Relaxed structures: In2PSb

One point defect at a time was put into In2PSb: In vacancy (next to 3 P and 1 Sb); P-on-In antisite (next to 1 P and 3 Sb). The perfect cell has 36 atoms. Its lattice was held, and the atoms relaxed.

A neutral In vacancy (next to 3 P and 1 Sb) in In2PSb (P3m1), 36-atom cell, spin-polarized, relaxed in PBE (VASP):
{"group": "R3m", "cell": {"a": 13.319, "c": 21.992}, "sites": [["In", "3a", 0, 0, 0.4921], ["In", "3a", 0, 0, 0.8276], ["In", "9b", 0.1022, 0.2045, 0.3402], ["In", "9b", 0.1074, 0.5537, 0.6816], ["In", "9b", 0.11, 0.555, 0.3446], ["In", "18c", 0.0074, 0.3344, 0.1567], ["P", "9b", 0.1081, 0.2161, 0.1301], ["P", "9b", 0.1094, 0.5547, 0.4613], ["P", "9b", 0.1102, 0.2205, 0.4576], ["Sb", "3a", 0, 0, 0.2663], ["Sb", "3a", 0, 0, 0.6236], ["Sb", "3a", 0, 0, 0.9593], ["Sb", "18c", 0.0003, 0.3323, 0.2892]]}

A neutral P-on-In antisite (next to 1 P and 3 Sb) in In2PSb (P3m1), 36-atom cell, spin-polarized, relaxed in PBE (VASP):
{"group": "R3m", "cell": {"a": 13.319, "c": 21.992}, "sites": [["In", "3a", 0, 0, 0.4533], ["In", "3a", 0, 0, 0.7844], ["In", "9b", 0.2209, 0.1104, 0.9358], ["In", "9b", 0.221, 0.1105, 0.2699], ["In", "9b", 0.222, 0.111, 0.6044], ["In", "18c", 0.0016, 0.3316, 0.1193], ["P", "3a", 0, 0, 0.1188], ["P", "3a", 0, 0, 0.2346], ["P", "3a", 0, 0, 0.5709], ["P", "3a", 0, 0, 0.9021], ["P", "18c", 0, 0.3331, 0.2373], ["Sb", "9b", 0.2091, 0.1045, 0.069], ["Sb", "9b", 0.2207, 0.1104, 0.401], ["Sb", "9b", 0.2218, 0.4435, 0.402]]}
